Relaxed structures: HfN

A uniaxial stress strained HfN along [111]. Positive strain is tensile. The atoms and the rest of the lattice relaxed, so that the only stress is the imposed one.

HfN (Fm-3m), relaxed in WC (Quantum ESPRESSO):
{"group": "Fm-3m", "cell": {"a": 4.509}, "sites": [["Hf", "4a", 0, 0, 0], ["N", "4b", 0, 0, 0.5]]}

HfN (Fm-3m), relaxed in revTPSS (VASP):
{"group": "Fm-3m", "cell": {"a": 4.511}, "sites": [["Hf", "4a", 0, 0, 0], ["N", "4b", 0, 0, 0.5]]}

HfN (Fm-3m), relaxed in HSE06 (our DFT code):
{"group": "Fm-3m", "cell": {"a": 4.521}, "sites": [["Hf", "4a", 0, 0, 0], ["N", "4b", 0, 0, 0.5]]}

HfN (Fm-3m), -1.2% uniaxial strain along [111], relaxed in r2SCAN (our DFT code):
{"group": "R-3m", "cell": {"a": 3.212, "c": 7.744}, "sites": [["Hf", "3a", 0, 0, 0], ["N", "3b", 0, 0, 0.5]]}

HfN (Fm-3m), -1.2% uniaxial strain along [111], relaxed in PBEsol (GPAW):
{"group": "R-3m", "cell": {"a": 3.199, "c": 7.712}, "sites": [["Hf", "3a", 0, 0, 0], ["N", "3b", 0, 0, 0.5]]}

HfN (Fm-3m), -1.2% uniaxial strain along [111], relaxed in WC (Quantum ESPRESSO):
{"group": "R-3m", "cell": {"a": 3.2, "c": 7.716}, "sites": [["Hf", "3a", 0, 0, 0], ["N", "3b", 0, 0, 0.5]]}

HfN (Fm-3m), -1.2% uniaxial strain along [111], relaxed in revTPSS (VASP):
{"group": "R-3m", "cell": {"a": 3.202, "c": 7.72}, "sites": [["Hf", "3a", 0, 0, 0], ["N", "3b", 0, 0, 0.5]]}

HfN (Fm-3m), -1.2% uniaxial strain along [111], relaxed in HSE06 (our DFT code):
{"group": "R-3m", "cell": {"a": 3.208, "c": 7.736}, "sites": [["Hf", "3a", 0, 0, 0], ["N", "3b", 0, 0, 0.5]]}

HfN (Fm-3m), +1.2% uniaxial strain along [111], relaxed in r2SCAN (our DFT code):
{"group": "R-3m", "cell": {"a": 3.188, "c": 7.932}, "sites": [["Hf", "3a", 0, 0, 0], ["N", "3b", 0, 0, 0.5]]}

HfN (Fm-3m), +1.2% uniaxial strain along [111], relaxed in PBEsol (GPAW):
{"group": "R-3m", "cell": {"a": 3.175, "c": 7.9}, "sites": [["Hf", "3a", 0, 0, 0], ["N", "3b", 0, 0, 0.5]]}

HfN (Fm-3m), +1.2% uniaxial strain along [111], relaxed in WC (Quantum ESPRESSO):
{"group": "R-3m", "cell": {"a": 3.177, "c": 7.904}, "sites": [["Hf", "3a", 0, 0, 0], ["N", "3b", 0, 0, 0.5]]}

HfN (Fm-3m), +1.2% uniaxial strain along [111], relaxed in revTPSS (VASP):
{"group": "R-3m", "cell": {"a": 3.178, "c": 7.907}, "sites": [["Hf", "3a", 0, 0, 0], ["N", "3b", 0, 0, 0.5]]}

HfN (Fm-3m), +1.2% uniaxial strain along [111], relaxed in HSE06 (our DFT code):
{"group": "R-3m", "cell": {"a": 3.185, "c": 7.924}, "sites": [["Hf", "3a", 0, 0, 0], ["N", "3b", 0, 0, 0.5]]}

HfN (Fm-3m), +2.4% uniaxial strain along [111], relaxed in r2SCAN (our DFT code):
{"group": "R-3m", "cell": {"a": 3.177, "c": 8.026}, "sites": [["Hf", "3a", 0, 0, 0], ["N", "3b", 0, 0, 0.5]]}

HfN (Fm-3m), +2.4% uniaxial strain along [111], relaxed in PBEsol (GPAW):
{"group": "R-3m", "cell": {"a": 3.164, "c": 7.993}, "sites": [["Hf", "3a", 0, 0, 0], ["N", "3b", 0, 0, 0.5]]}

HfN (Fm-3m), +2.4% uniaxial strain along [111], relaxed in WC (Quantum ESPRESSO):
{"group": "R-3m", "cell": {"a": 3.166, "c": 7.998}, "sites": [["Hf", "3a", 0, 0, 0], ["N", "3b", 0, 0, 0.5]]}

HfN (Fm-3m), +2.4% uniaxial strain along [111], relaxed in revTPSS (VASP):
{"group": "R-3m", "cell": {"a": 3.167, "c": 8.001}, "sites": [["Hf", "3a", 0, 0, 0], ["N", "3b", 0, 0, 0.5]]}

HfN (Fm-3m), +2.4% uniaxial strain along [111], relaxed in HSE06 (our DFT code):
{"group": "R-3m", "cell": {"a": 3.174, "c": 8.018}, "sites": [["Hf", "3a", 0, 0, 0], ["N", "3b", 0, 0, 0.5]]}

HfN (Fm-3m), +2.4% uniaxial strain along [111], other dimensions held, relaxed in r2SCAN (our DFT code):
{"group": "R-3m", "cell": {"a": 3.2, "c": 8.026}, "sites": [["Hf", "3a", 0, 0, 0], ["N", "3b", 0, 0, 0.5]]}

HfN (Fm-3m), +2.4% uniaxial strain along [111], other dimensions held, relaxed in PBEsol (GPAW):
{"group": "R-3m", "cell": {"a": 3.187, "c": 7.993}, "sites": [["Hf", "3a", 0, 0, 0], ["N", "3b", 0, 0, 0.5]]}

HfN (Fm-3m), +2.4% uniaxial strain along [111], other dimensions held, relaxed in WC (Quantum ESPRESSO):
{"group": "R-3m", "cell": {"a": 3.188, "c": 7.998}, "sites": [["Hf", "3a", 0, 0, 0], ["N", "3b", 0, 0, 0.5]]}

HfN (Fm-3m), +2.4% uniaxial strain along [111], other dimensions held, relaxed in revTPSS (VASP):
{"group": "R-3m", "cell": {"a": 3.19, "c": 8.001}, "sites": [["Hf", "3a", 0, 0, 0], ["N", "3b", 0, 0, 0.5]]}

HfN (Fm-3m), +2.4% uniaxial strain along [111], other dimensions held, relaxed in HSE06 (our DFT code):
{"group": "R-3m", "cell": {"a": 3.197, "c": 8.018}, "sites": [["Hf", "3a", 0, 0, 0], ["N", "3b", 0, 0, 0.5]]}
